Crystal record: Na2NI (P-6m2)

Na2NI was built from Na2NBr (P-6m2; itself made from NaS by substitution) by replacing Br by I.

Method
VASP relaxed the cell in r2SCAN, with PBE PAW potentials (N, Na_pv, I), a 520 eV cutoff, Gaussian smearing of 0.1 eV. A copy was also relaxed with PBEsol (VASP) and the machine-learned potential PET-MAD-S 1.6.

Computing times, on virtual CPUs of a shared Intel Xeon server
Method | k-points | One run
r2SCAN (VASP) | 11×11×3 | not given
r2SCAN (GPAW) | 11×11×3 | 4.5 min on 8 CPUs
PBEsol (VASP) | 11×11×3 | not given
r2SCAN+D4 (VASP) | 11×11×3 | not given
PET-MAD-S 1.6 | n/a | under 1 s on 1 CPU
One run is the wall time to compute the 8-atom cell from scratch, at fixed geometry with those k-points, plus any analysis of its bands, orbitals and charges, which differs between methods.

The formation energy's elemental references include the I2 molecule. The density of states is a broadened average over interpolated bands, and can be 20% or more from the value at the Fermi level itself.

Structure
Hexagonal, P-6m2 (No. 187), with a = 4.149 Å, c = 12.879 Å
N 2i (2/3, 1/3, 0.4508)
Na 2h (1/3, 2/3, 0.3190), 1e (2/3, 1/3, 0), 1b (0, 0, 1/2)
I 2g (0, 0, 0.1625)

Stability
At 0 K, PET-MAD-S 1.6 finds it unstable against strain.

Properties
Method | Formation energy (eV/atom) | Volume per atom (Å³) | Density of states at E_F (states/eV per atom)
r2SCAN | −0.711 | 24.00 | 0.33
PBEsol | −0.620 | 23.95 | 0.30
PET-MAD-S 1.6 | −0.734 | 25.02 | n/a

It has no band gap in r2SCAN, and the states at the Fermi level are mainly N p.